Relaxed structures: Mg2Ta2O7

A uniaxial stress strained Mg2Ta2O7 along [100]. Positive strain is tensile. Indices refer to the conventional cell of the ordered crystal (C2/m). The atoms and the rest of the lattice relaxed, so that the only stress is the imposed one.

Mg2Ta2O7 (C2/m), relaxed in GAM (VASP):
{"group": "C2/m", "cell": {"a": 6.661, "b": 8.816, "c": 5.333, "beta": 102.98}, "sites": [["Mg", "4g", 0, 0.3155, 0], ["O", "2c", 0, 0, 0.5], ["O", "4i", 0.0596, 0.5, 0.2743], ["O", "8j", 0.2164, 0.1735, 0.1975], ["Ta", "4i", 0.2497, 0, 0.3902]]}

Mg2Ta2O7 (C2/m), -0.5% uniaxial strain along [100], relaxed in r2SCAN (VASP):
{"group": "C2/m", "cell": {"a": 6.52, "b": 8.778, "c": 5.3, "beta": 101.3}, "sites": [["Mg", "4g", 0, 0.3139, 0], ["O", "2c", 0, 0, 0.5], ["O", "4i", 0.0609, 0.5, 0.2729], ["O", "8j", 0.2209, 0.1763, 0.1963], ["Ta", "4i", 0.244, 0.5, 0.6125]]}

Mg2Ta2O7 (C2/m), -0.5% uniaxial strain along [100], relaxed in PBEsol (VASP):
{"group": "C2/m", "cell": {"a": 6.501, "b": 8.804, "c": 5.302, "beta": 100.95}, "sites": [["Mg", "4g", 0, 0.3134, 0], ["O", "2c", 0, 0, 0.5], ["O", "4i", 0.0618, 0.5, 0.2733], ["O", "8j", 0.2217, 0.1759, 0.1959], ["Ta", "4i", 0.2427, 0.5, 0.6129]]}

Mg2Ta2O7 (C2/m), -1% uniaxial strain along [100], relaxed in r2SCAN (VASP):
{"group": "C2/m", "cell": {"a": 6.487, "b": 8.809, "c": 5.306, "beta": 101.2}, "sites": [["Mg", "4g", 0, 0.3138, 0], ["O", "2c", 0, 0, 0.5], ["O", "4i", 0.0621, 0.5, 0.2733], ["O", "8j", 0.221, 0.1758, 0.1953], ["Ta", "4i", 0.2437, 0.5, 0.6141]]}

Mg2Ta2O7 (C2/m), -1% uniaxial strain along [100], relaxed in PBEsol (VASP):
{"group": "C2/m", "cell": {"a": 6.469, "b": 8.838, "c": 5.308, "beta": 100.87}, "sites": [["Mg", "4g", 0, 0.3134, 0], ["O", "2c", 0, 0, 0.5], ["O", "4i", 0.063, 0.5, 0.2738], ["O", "8j", 0.2216, 0.1754, 0.1948], ["Ta", "4i", 0.2424, 0.5, 0.6146]]}

Mg2Ta2O7 (C2/m), -1.5% uniaxial strain along [100], relaxed in r2SCAN (VASP):
{"group": "C2/m", "cell": {"a": 6.455, "b": 8.837, "c": 5.312, "beta": 101.11}, "sites": [["Mg", "4g", 0, 0.3138, 0], ["O", "2c", 0, 0, 0.5], ["O", "4i", 0.0632, 0.5, 0.2738], ["O", "8j", 0.221, 0.1754, 0.1944], ["Ta", "4i", 0.2433, 0.5, 0.6157]]}

Mg2Ta2O7 (C2/m), -1.5% uniaxial strain along [100], relaxed in PBEsol (VASP):
{"group": "C2/m", "cell": {"a": 6.436, "b": 8.87, "c": 5.315, "beta": 100.8}, "sites": [["Mg", "4g", 0, 0.3134, 0], ["O", "2c", 0, 0, 0.5], ["O", "4i", 0.0642, 0.5, 0.2743], ["O", "8j", 0.2215, 0.1749, 0.1937], ["Ta", "4i", 0.2422, 0.5, 0.6163]]}

Mg2Ta2O7 (C2/m), -1.5% uniaxial strain along [100], relaxed in GAM (VASP):
{"group": "C2/m", "cell": {"a": 6.564, "b": 8.889, "c": 5.343, "beta": 102.43}, "sites": [["Mg", "4g", 0, 0.315, 0], ["O", "2c", 0, 0, 0.5], ["O", "4i", 0.0622, 0.5, 0.2755], ["O", "8j", 0.2173, 0.1726, 0.1952], ["Ta", "4i", 0.2486, 0.5, 0.6138]]}

Mg2Ta2O7 (C2/m), -1.5% uniaxial strain along [100], other dimensions held, relaxed in r2SCAN (VASP):
{"group": "C2/m", "cell": {"a": 6.455, "b": 8.749, "c": 5.292, "beta": 101.24}, "sites": [["Mg", "4g", 0, 0.3142, 0], ["O", "2c", 0, 0, 0.5], ["O", "4i", 0.0623, 0.5, 0.2721], ["O", "8j", 0.2216, 0.1773, 0.1964], ["Ta", "4i", 0.2432, 0.5, 0.6138]]}

Mg2Ta2O7 (C2/m), -1.5% uniaxial strain along [100], other dimensions held, relaxed in PBEsol (VASP):
{"group": "C2/m", "cell": {"a": 6.436, "b": 8.773, "c": 5.294, "beta": 100.87}, "sites": [["Mg", "4g", 0, 0.3137, 0], ["O", "2c", 0, 0, 0.5], ["O", "4i", 0.0634, 0.5, 0.2724], ["O", "8j", 0.2223, 0.1769, 0.196], ["Ta", "4i", 0.2419, 0.5, 0.6142]]}
